TiNbF6 (Fm-3m)

The starting structure is a calculated one from the Open Quantum Materials Database. Relaxed with r2SCAN (GPAW) in place of r2SCAN (VASP), this cell has a mean distance from the Ti site to its 6 nearest neighbours of 1.97 Å in place of 2.00 Å, so its geometry is uncertain.

r2SCAN: meta-GGA DFT (VASP), gave the structure
PBEsol: plane-wave DFT (VASP), relaxed for itself
SevenNet-0: machine-learned potential, relaxed for itself

Computing times, on virtual CPUs of a shared Intel Xeon server
Method | k-points | One run
r2SCAN (VASP) | 8×8×8 | not given
r2SCAN (GPAW) | 8×8×8 | 4.5 min on 8 CPUs
PBEsol (VASP) | 8×8×8 | not given
SCAN (VASP) | 8×8×8 | not given
r2SCAN+SOC (VASP) | 8×8×8 | not given
MS0 (VASP) | 8×8×8 | not given
SevenNet-0 | n/a | under 1 s on 1 CPU
PBEsol+DMFT (w2dynamics) | 10×10×10 | not given
One run is the wall time to compute the 8-atom cell from scratch, at fixed geometry with those k-points, plus any analysis of its bands, orbitals and charges, which differs between methods. DMFT's k-points and times are for primitive cells, which can have fewer atoms, and one run covers its bands and all the iterations of its loop.

r2SCAN often misses the gap of magnetic compounds like this one. Bulk TiNbF6 was computed with parallel spins. At its relaxed geometry under PBEsol, one antiparallel start ends about 20 meV per magnetic atom higher, and no other order was tried. That test may not hold for r2SCAN, which finds much larger moments. A review of the runs doubts the formation energy and spin moment per atom from r2SCAN (VASP), SCAN (VASP) and PBEsol (VASP), as a missing or small moment may come from starting with too little spin, or none. A review of the runs doubts the formation energy and spin moment per atom from r2SCAN (VASP), SCAN (VASP) and PBEsol (VASP), as the run may have ended in a false, metastable or unconverged electronic or spin state.

data_TiNbF6
_symmetry_space_group_name_H-M 'Fm-3m'
_symmetry_Int_Tables_number 225
_cell_length_a 8.045
_cell_length_b 8.045
_cell_length_c 8.045
_cell_angle_alpha 90
_cell_angle_beta 90
_cell_angle_gamma 90
loop_
_atom_site_label
_atom_site_fract_x
_atom_site_fract_y
_atom_site_fract_z
F1 0 0 0.2492
Ti1 0 0 0
Nb1 0 0 0.5

Property | Method and value
Formation energy (eV/atom) | r2SCAN gives −3.228, SevenNet-0 gives −2.968
Spin moment per atom (μB) | r2SCAN gives 0.14, PBEsol gives 0.05
Volume per atom (Å³) | r2SCAN gives 16.27, SevenNet-0 gives 16.77
Bulk modulus (GPa) | SevenNet-0 gives 97

It has no band gap in r2SCAN. In GPAW, r2SCAN converged to another spin state. With 10×10×10 k-points in place of 8×8×8, r2SCAN converged to another spin state. MS0 in the program VASP disagrees on the spin moment per atom, giving 0.38 μB. LDA in the program GPAW disagrees on the spin moment per atom, giving 0.37 μB. The hybrid HSE06 in the program VASP has no result, as it failed a test of convergence. RPA@r2SCAN in the program VASP has no result, as its orbitals don't keep the cell's spin state. Dynamical mean-field theory (PBEsol+DMFT in w2dynamics; U = 3.1 eV and J = 0.48 eV on Nb d; U = 4.6 eV and J = 0.57 eV on Ti d; a static U of 12 eV on F p) describes the paramagnet at 600 K. Such results depend on U and J, and a gap is typically 0.6 eV off. The paramagnet is an insulator, whose states are 89% Ti and Nb d just below the gap and 92% just above. It has a gap of about 1.0 eV and unscreened d moments of up to 1.9 μB.

At 0 K, SevenNet-0 finds it unstable, with imaginary vibration at the zone centre (down to 39i cm⁻¹).